Ta3NbC4 (Pmm2)

Ta3NbC4 was modelled from Ta3NbN4 (Pmm2; itself made from TaN by substitution) by replacing N by C.

How was it computed?
GPAW relaxed the cell in PBE, with GPAW's PBE PAW data sets, plane waves to 850 eV, Gaussian smearing of 0.1 eV. A copy was also relaxed with the machine-learned potential PET-OMat-S.

Computing times, on virtual CPUs of a shared server
Method | k-points | One run
PBE (GPAW) | 12×6×7 | 3.4 min on 6 CPUs
PET-OMat-S | n/a | under 1 s on 1 CPU
One run is the wall time to compute the 8-atom cell from scratch, at fixed geometry with those k-points, plus any analysis of its bands, orbitals and charges, which differs between methods.

The density of states is a broadened average over interpolated bands, and can be 20% or more from the value at the Fermi level itself. The formation energy's elemental references include diamond-cubic C.

What does the calculation predict?
Method | Formation energy (eV/atom) | Volume per atom (Å³) | Bulk modulus (GPa) | Density of states at E_F (states/eV per atom)
PBE | −0.232 | 11.62 | n/a | 0.85
PET-OMat-S | −0.206 | 11.64 | 272 | n/a

It has no band gap in PBE, and the states at the Fermi level are mainly Ta d and Nb d.

What is known of its stability?
At 0 K, PET-OMat-S finds no imaginary vibration in a supercell of 32 atoms.

Where are the atoms?
The crystal is orthorhombic (Pmm2). Its primitive cell in POSCAR format:
Ta3NbC4
1.0
3.053 0 0
0 5.7536 0
0 0 5.2899
C Nb Ta
4 1 3
Direct
0.5 0.75 0.8342
0.5 0.25 0.8342
0 0.7506 0.3326
0 0.2494 0.3326
0.5 0.5 0.4993
0 0 0.9995
0 0.5 0.0007
0.5 0 0.5002